Relaxed structures: LiCa2AgCl6

Biaxial strain was applied to LiCa2AgCl6 in the (0001) plane. Positive strain is tensile. The atoms and the rest of the lattice relaxed, so that the only stress is the imposed one.

LiCa2AgCl6 (R3), relaxed in HSE06 (VASP):
{"group": "R3", "cell": {"a": 6.819, "c": 18.644}, "sites": [["Ag", "3a", 0, 0, 0.491], ["Ca", "3a", 0, 0, 0.199], ["Ca", "3a", 0, 0, 0.6932], ["Cl", "9b", 0.0052, 0.3556, 0.2692], ["Cl", "9b", 0.0352, 0.6704, 0.7654], ["Li", "3a", 0, 0, 0.9989]]}

LiCa2AgCl6 (R3), relaxed in r2SCAN (VASP):
{"group": "R3", "cell": {"a": 6.77, "c": 18.529}, "sites": [["Ag", "3a", 0, 0, 0.5033], ["Ca", "3a", 0, 0, 0.3069], ["Ca", "3a", 0, 0, 0.8019], ["Cl", "9b", 0.0232, 0.3361, 0.0652], ["Cl", "9b", 0.0321, 0.6674, 0.5691], ["Li", "3a", 0, 0, 0.999]]}

LiCa2AgCl6 (R3), relaxed in optPBE-vdW (VASP):
{"group": "R3", "cell": {"a": 6.831, "c": 18.63}, "sites": [["Ag", "3a", 0, 0, 0.4917], ["Ca", "3a", 0, 0, 0.1989], ["Ca", "3a", 0, 0, 0.6922], ["Cl", "9b", 0.0015, 0.3525, 0.2693], ["Cl", "9b", 0.0355, 0.6733, 0.7654], ["Li", "3a", 0, 0, 0.999]]}

LiCa2AgCl6 (R3), relaxed in AM05 (SIESTA):
{"group": "R3", "cell": {"a": 6.811, "c": 18.317}, "sites": [["Ag", "3a", 0, 0, 0.4963], ["Ca", "3a", 0, 0, 0.2003], ["Ca", "3a", 0, 0, 0.6954], ["Cl", "9b", 0.0041, 0.7042, 0.097], ["Cl", "9b", 0.0096, 0.3629, 0.2669], ["Li", "3a", 0, 0, 0.0023]]}

LiCa2AgCl6 (R3), -1% biaxial strain in the (0001) plane, relaxed in HSE06 (VASP):
{"group": "R3", "cell": {"a": 6.754, "c": 18.814}, "sites": [["Ag", "3a", 0, 0, 0.5052], ["Ca", "3a", 0, 0, 0.3074], ["Ca", "3a", 0, 0, 0.8021], ["Cl", "9b", 0.0025, 0.7005, 0.902], ["Cl", "9b", 0.0223, 0.3373, 0.0647], ["Li", "3a", 0, 0, 0.9993]]}

LiCa2AgCl6 (R3), -1% biaxial strain in the (0001) plane, relaxed in PBEsol (GPAW):
{"group": "R3", "cell": {"a": 6.628, "c": 18.518}, "sites": [["Ag", "3a", 0, 0, 0.5004], ["Ca", "3a", 0, 0, 0.197], ["Ca", "3a", 0, 0, 0.6926], ["Cl", "9b", 0.0019, 0.3577, 0.2673], ["Cl", "9b", 0.0061, 0.7, 0.0968], ["Li", "3a", 0, 0, 0.0039]]}

LiCa2AgCl6 (R3), -1% biaxial strain in the (0001) plane, relaxed in r2SCAN (VASP):
{"group": "R3", "cell": {"a": 6.702, "c": 18.744}, "sites": [["Ag", "3a", 0, 0, 0.5009], ["Ca", "3a", 0, 0, 0.3075], ["Ca", "3a", 0, 0, 0.8031], ["Cl", "9b", 0.0218, 0.3344, 0.0652], ["Cl", "9b", 0.0315, 0.6687, 0.5694], ["Li", "3a", 0, 0, 0.9986]]}

LiCa2AgCl6 (R3), -1% biaxial strain in the (0001) plane, relaxed in optPBE-vdW (VASP):
{"group": "R3", "cell": {"a": 6.763, "c": 18.835}, "sites": [["Ag", "3a", 0, 0, 0.4952], ["Ca", "3a", 0, 0, 0.1975], ["Ca", "3a", 0, 0, 0.6914], ["Cl", "9b", 0.0185, 0.3335, 0.6023], ["Cl", "9b", 0.0336, 0.6718, 0.7647], ["Li", "3a", 0, 0, 0.0008]]}

LiCa2AgCl6 (R3), -1% biaxial strain in the (0001) plane, relaxed in AM05 (SIESTA):
{"group": "R3", "cell": {"a": 6.742, "c": 18.546}, "sites": [["Ag", "3a", 0, 0, 0.5016], ["Ca", "3a", 0, 0, 0.3055], ["Ca", "3a", 0, 0, 0.801], ["Cl", "9b", 0.0283, 0.3407, 0.0664], ["Cl", "9b", 0.0366, 0.6715, 0.57], ["Li", "3a", 0, 0, 0.9966]]}

LiCa2AgCl6 (R3), +1% biaxial strain in the (0001) plane, relaxed in HSE06 (VASP):
{"group": "R3", "cell": {"a": 6.89, "c": 18.448}, "sites": [["Ag", "3a", 0, 0, 0.4883], ["Ca", "3a", 0, 0, 0.2001], ["Ca", "3a", 0, 0, 0.694], ["Cl", "9b", 0.0071, 0.3562, 0.2695], ["Cl", "9b", 0.0363, 0.6716, 0.766], ["Li", "3a", 0, 0, 0.9969]]}

LiCa2AgCl6 (R3), +1% biaxial strain in the (0001) plane, relaxed in PBEsol (GPAW):
{"group": "R3", "cell": {"a": 6.762, "c": 18.063}, "sites": [["Ag", "3a", 0, 0, 0.5041], ["Ca", "3a", 0, 0, 0.3055], ["Ca", "3a", 0, 0, 0.8004], ["Cl", "9b", 0.0271, 0.3394, 0.066], ["Cl", "9b", 0.035, 0.6711, 0.5692], ["Li", "3a", 0, 0, 0.9986]]}

LiCa2AgCl6 (R3), +1% biaxial strain in the (0001) plane, relaxed in r2SCAN (VASP):
{"group": "R3", "cell": {"a": 6.837, "c": 18.32}, "sites": [["Ag", "3a", 0, 0, 0.5055], ["Ca", "3a", 0, 0, 0.3058], ["Ca", "3a", 0, 0, 0.8008], ["Cl", "9b", 0.0002, 0.6993, 0.9018], ["Cl", "9b", 0.0242, 0.3384, 0.065], ["Li", "3a", 0, 0, 0.0015]]}

LiCa2AgCl6 (R3), +1% biaxial strain in the (0001) plane, relaxed in optPBE-vdW (VASP):
{"group": "R3", "cell": {"a": 6.9, "c": 18.416}, "sites": [["Ag", "3a", 0, 0, 0.4879], ["Ca", "3a", 0, 0, 0.2003], ["Ca", "3a", 0, 0, 0.6929], ["Cl", "9b", 0.0031, 0.3532, 0.2697], ["Cl", "9b", 0.037, 0.6748, 0.7661], ["Li", "3a", 0, 0, 0.9974]]}

LiCa2AgCl6 (R3), +1% biaxial strain in the (0001) plane, relaxed in AM05 (SIESTA):
{"group": "R3", "cell": {"a": 6.878, "c": 18.1}, "sites": [["Ag", "3a", 0, 0, 0.4945], ["Ca", "3a", 0, 0, 0.2014], ["Ca", "3a", 0, 0, 0.6964], ["Cl", "9b", 0.0035, 0.7049, 0.0973], ["Cl", "9b", 0.012, 0.3639, 0.267], ["Li", "3a", 0, 0, 0.001]]}

LiCa2AgCl6 (R3), +2% biaxial strain in the (0001) plane, relaxed in HSE06 (VASP):
{"group": "R3", "cell": {"a": 6.959, "c": 18.26}, "sites": [["Ag", "3a", 0, 0, 0.4843], ["Ca", "3a", 0, 0, 0.2012], ["Ca", "3a", 0, 0, 0.6946], ["Cl", "9b", 0.0083, 0.3559, 0.2701], ["Cl", "9b", 0.0371, 0.6727, 0.7668], ["Li", "3a", 0, 0, 0.9951]]}

LiCa2AgCl6 (R3), +2% biaxial strain in the (0001) plane, relaxed in PBEsol (GPAW):
{"group": "R3", "cell": {"a": 6.829, "c": 17.838}, "sites": [["Ag", "3a", 0, 0, 0.4938], ["Ca", "3a", 0, 0, 0.2008], ["Ca", "3a", 0, 0, 0.6955], ["Cl", "9b", 0.004, 0.7024, 0.0978], ["Cl", "9b", 0.0083, 0.3612, 0.2675], ["Li", "3a", 0, 0, 0.0001]]}

LiCa2AgCl6 (R3), +2% biaxial strain in the (0001) plane, relaxed in r2SCAN (VASP):
{"group": "R3", "cell": {"a": 6.905, "c": 18.113}, "sites": [["Ag", "3a", 0, 0, 0.5079], ["Ca", "3a", 0, 0, 0.305], ["Ca", "3a", 0, 0, 0.7997], ["Cl", "9b", 0.001, 0.7005, 0.9014], ["Cl", "9b", 0.0249, 0.3402, 0.0648], ["Li", "3a", 0, 0, 0.0026]]}

LiCa2AgCl6 (R3), +2% biaxial strain in the (0001) plane, relaxed in optPBE-vdW (VASP):
{"group": "R3", "cell": {"a": 6.968, "c": 18.215}, "sites": [["Ag", "3a", 0, 0, 0.4836], ["Ca", "3a", 0, 0, 0.2016], ["Ca", "3a", 0, 0, 0.6936], ["Cl", "9b", 0.0045, 0.3533, 0.2703], ["Cl", "9b", 0.038, 0.676, 0.767], ["Li", "3a", 0, 0, 0.9952]]}

LiCa2AgCl6 (R3), +2% biaxial strain in the (0001) plane, relaxed in AM05 (SIESTA):
{"group": "R3", "cell": {"a": 6.946, "c": 17.886}, "sites": [["Ag", "3a", 0, 0, 0.4928], ["Ca", "3a", 0, 0, 0.2024], ["Ca", "3a", 0, 0, 0.6973], ["Cl", "9b", 0.0031, 0.7055, 0.0975], ["Cl", "9b", 0.0143, 0.3646, 0.267], ["Li", "3a", 0, 0, 0.9999]]}

LiCa2AgCl6 (R3), +2% biaxial strain in the (0001) plane, other dimensions held, relaxed in HSE06 (VASP):
{"group": "R3", "cell": {"a": 6.959, "c": 18.615}, "sites": [["Ag", "3a", 0, 0, 0.4795], ["Ca", "3a", 0, 0, 0.2008], ["Ca", "3a", 0, 0, 0.6937], ["Cl", "9b", 0.0079, 0.3532, 0.2715], ["Cl", "9b", 0.0378, 0.6764, 0.7682], ["Li", "3a", 0, 0, 0.993]]}

LiCa2AgCl6 (R3), +2% biaxial strain in the (0001) plane, other dimensions held, relaxed in PBEsol (GPAW):
{"group": "R3", "cell": {"a": 6.829, "c": 18.29}, "sites": [["Ag", "3a", 0, 0, 0.4951], ["Ca", "3a", 0, 0, 0.1989], ["Ca", "3a", 0, 0, 0.6945], ["Cl", "9b", 0.0028, 0.7005, 0.0981], ["Cl", "9b", 0.0101, 0.3601, 0.2677], ["Li", "3a", 0, 0, 0.9999]]}

LiCa2AgCl6 (R3), +2% biaxial strain in the (0001) plane, other dimensions held, relaxed in r2SCAN (VASP):
{"group": "R3", "cell": {"a": 6.905, "c": 18.53}, "sites": [["Ag", "3a", 0, 0, 0.507], ["Ca", "3a", 0, 0, 0.3057], ["Ca", "3a", 0, 0, 0.8014], ["Cl", "9b", 0.0024, 0.6999, 0.9009], ["Cl", "9b", 0.0237, 0.3418, 0.0645], ["Li", "3a", 0, 0, 0.0036]]}

LiCa2AgCl6 (R3), +2% biaxial strain in the (0001) plane, other dimensions held, relaxed in optPBE-vdW (VASP):
{"group": "R3", "cell": {"a": 6.968, "c": 18.623}, "sites": [["Ag", "3a", 0, 0, 0.4788], ["Ca", "3a", 0, 0, 0.201], ["Ca", "3a", 0, 0, 0.6928], ["Cl", "9b", 0.0046, 0.3504, 0.2717], ["Cl", "9b", 0.0387, 0.68, 0.7685], ["Li", "3a", 0, 0, 0.9925]]}

LiCa2AgCl6 (R3), +2% biaxial strain in the (0001) plane, other dimensions held, relaxed in AM05 (SIESTA):
{"group": "R3", "cell": {"a": 6.946, "c": 18.323}, "sites": [["Ag", "3a", 0, 0, 0.4944], ["Ca", "3a", 0, 0, 0.2005], ["Ca", "3a", 0, 0, 0.6963], ["Cl", "9b", 0.0021, 0.704, 0.0977], ["Cl", "9b", 0.0139, 0.3171, 0.6005], ["Li", "3a", 0, 0, 0.0002]]}
